Crystal record: LaB4C4 (P-6m2)

LaB4C4 was built from LaC8 (P6/mmm) by replacing 50% of the C by B in an ordered pattern.

Method
We optimised the atoms and lattice with plane-wave r2SCAN in VASP, keeping the symmetry. For comparison we relaxed it with the hybrid HSE06 (VASP), PBEsol (VASP) and the machine-learned potential MACE-MPA-0.

Computing times, on virtual CPUs of a shared Intel Xeon server
Method | k-points | One run
r2SCAN (VASP) | 8×8×7 | not given
r2SCAN (GPAW) | 8×8×7 | 3.1 min on 2 CPUs
PBEsol (VASP) | 8×8×7 | not given
MS2 (GPAW) | 8×8×7 | 1.8 min on 4 CPUs
HSE12 (VASP) | 8×8×8 | not given
HSE06 (VASP) | 8×8×8 | not given
MACE-MPA-0 | n/a | under 1 s on 1 CPU
One run is the wall time to compute the 9-atom cell from scratch, at fixed geometry with those k-points, plus any analysis of its bands, orbitals and charges, which differs between methods. HSE12 (VASP) takes its exact exchange from every second k-point along each axis. HSE06 (VASP) takes its exact exchange from every second k-point along each axis.

The formation energy's elemental references include diamond-cubic C. HSE06 tends to make a metal's bands too wide and its moments too large, so a GGA is often nearer to measurement. The density of states is a broadened average over interpolated bands, and can be 20% or more from the value at the Fermi level itself.

Structure
The crystal is hexagonal (P-6m2). Its primitive cell in POSCAR format:
LaB4C4
1.0
5.3954 0 0
-2.6977 4.6725 0
0 0 4.643
B C La
4 4 1
Direct
0.3333 0.6667 0.5
0.8306 0.6612 0.5
0.8306 0.1694 0.5
0.3388 0.1694 0.5
0.6667 0.3333 0.5
0.166 0.332 0.5
0.166 0.834 0.5
0.668 0.834 0.5
0 0 0

Properties
Property | r2SCAN | HSE06 | PBEsol | MACE-MPA-0
Formation energy (eV/atom) | −0.214 | −0.125 | −0.072 | −0.206
Volume per atom (Å³) | 13.01 | 12.94 | 12.81 | 12.70
Density of states within 0.4 eV of E_F (states/eV per atom) | 0.33 | 0.28 | 0.33 | n/a

It has no band gap in r2SCAN. It has none in HSE12 or HSE06 either.

Stability
At 0 K, PBEsol finds almost no stiffness against one strain.